Tetragonal Ca2Ti2As2OCl2 from first principles

This crystal was built from Ca2Ti2As2OF2 (I4/mmm) by replacing F by Cl.

Method
We optimised the atoms and lattice with plane-wave r2SCAN in VASP, keeping the symmetry. For comparison we relaxed it with PBEsol (Quantum ESPRESSO) and the machine-learned potential SevenNet-l3i5.

Computing times, on virtual CPUs of a shared Intel Xeon server
Method | k-points | One run
r2SCAN (VASP) | 7×7×7 | not given
PBEsol (Quantum ESPRESSO) | 7×7×7 | 6.5 min on 8 CPUs
MS1 (VASP) | 7×7×7 | not given
MS2 (VASP) | 7×7×7 | not given
HSE06 (VASP) | 4×4×4 | not given
SevenNet-l3i5 | n/a | under 1 s on 1 CPU
PBEsol+DMFT (w2dynamics) | 8×8×8 | not given
One run is the wall time to compute the 9-atom cell from scratch, at fixed geometry with those k-points, plus any analysis of its bands, orbitals and charges, which differs between methods. DMFT's k-points and times are for primitive cells, which can have fewer atoms, and one run covers its bands and all the iterations of its loop.

r2SCAN tends to overstate a metal's moments. The spins were started parallel, and another order may lie lower.

Structure
The crystal is tetragonal (I4/mmm). Its primitive cell in JSON:
{"lattice_angstrom": [[0.0, -4.1865, 0.0], [-4.1865, 0.0, 0.0], [2.0932, -2.0932, -9.9512]], "species": ["O", "Cl", "Cl", "Ca", "Ca", "Ti", "Ti", "As", "As"], "fractional": [[0.0, 0.0, 0.0], [0.75, 0.75, 0.5], [0.25, 0.25, 0.5], [0.1613, 0.8387, 0.6774], [0.8387, 0.1613, 0.3226], [0.5, 0.0, 0.0], [0.0, 0.5, 0.0], [0.4116, 0.5884, 0.1769], [0.5884, 0.4116, 0.8231]]}

Stability
At 0 K, SevenNet-l3i5 finds it unstable, with imaginary vibration at the zone centre (down to 120i cm⁻¹).

Properties
Method | Formation energy (eV/atom) | Spin moment per atom (μB) | Volume per atom (Å³) | Bulk modulus (GPa)
r2SCAN | −1.942 | 0.18 | 19.38 | n/a
PBEsol | −1.770 | 0.05 | 18.54 | n/a
SevenNet-l3i5 | −1.717 | n/a | 19.17 | 59

It has no band gap in r2SCAN, and the states at the Fermi level are mainly Ti d. Dynamical mean-field theory (PBEsol+DMFT in w2dynamics; U = 4.6 eV and J = 0.57 eV on Ti d; a static U of 2 eV on As p and 4 eV on Cl p and 8 eV on O p) describes the paramagnet at 600 K. Such results depend on U and J, and some true Mott insulators stay metals. The paramagnet is a Fermi liquid. It has a mass enhancement of 1.5 and no large unscreened d moment.